Tetragonal NiPtCu8 from first principles

This crystal was built from PtCu4 (I4/m) by replacing 50% of the Pt by Ni in an ordered pattern.

Structure relaxed by r2SCAN in a DFT program. Relaxed separately: the hybrid HSE06, PBEsol and the machine-learned potential PET-OMat-S.

Computing times, on virtual CPUs of a shared Intel Xeon server
Method | k-points | One run
r2SCAN | 9×6×6 | 3.3 min on 1 CPU
PBEsol | 9×6×6 | 2.6 min on 1 CPU
r2SCAN+rVV10 | 9×6×6 | 2.2 min on 1 CPU
HSE06 | 9×6×6 | 3 min on 8 CPUs
PET-OMat-S | n/a | under 1 s on 1 CPU
One run is the wall time to compute the 10-atom cell from scratch, at fixed geometry with those k-points, plus any analysis of its bands, orbitals and charges, which differs between methods.

The properties listed below are for a state with no moment on Ni. HSE06 tends to make a metal's bands too wide and its moments too large, so a GGA is often nearer to measurement. The density of states is a broadened average over interpolated bands, and can be 20% or more from the value at the Fermi level itself.

data_NiPtCu8
_symmetry_space_group_name_H-M 'P4/m'
_symmetry_Int_Tables_number 83
_cell_length_a 5.69
_cell_length_b 5.69
_cell_length_c 3.635
_cell_angle_alpha 90
_cell_angle_beta 90
_cell_angle_gamma 90
loop_
_atom_site_label
_atom_site_fract_x
_atom_site_fract_y
_atom_site_fract_z
Cu1 0.3937 0.1926 0
Cu2 0.0933 0.2949 0.5
Ni1 0 0 0
Pt1 0.5 0.5 0.5

Formation energy (eV/atom): r2SCAN gives −0.038, HSE06 gives −0.036, PBEsol gives −0.034, PET-OMat-S gives −0.044
Volume per atom (Å³): r2SCAN gives 11.77, HSE06 gives 12.16, PBEsol gives 11.63, PET-OMat-S gives 12.12
Bulk modulus (GPa): PBEsol gives 185, PET-OMat-S gives 158
Density of states within 0.4 eV of E_F (states/eV per atom): r2SCAN gives 0.44, HSE06 gives 0.28, PBEsol gives 0.47
Shear modulus (GPa): PBEsol gives 61, PET-OMat-S gives 53
Debye temperature from elasticity (K): PBEsol gives 351, PET-OMat-S gives 328

It has no band gap in r2SCAN. It has none in HSE06 either.

At 0 K, r2SCAN finds no imaginary vibration at the zone centre. Its r2SCAN energy of mixing from PtCu4 and NiCu4 in the I4/m structure is +5 meV/atom.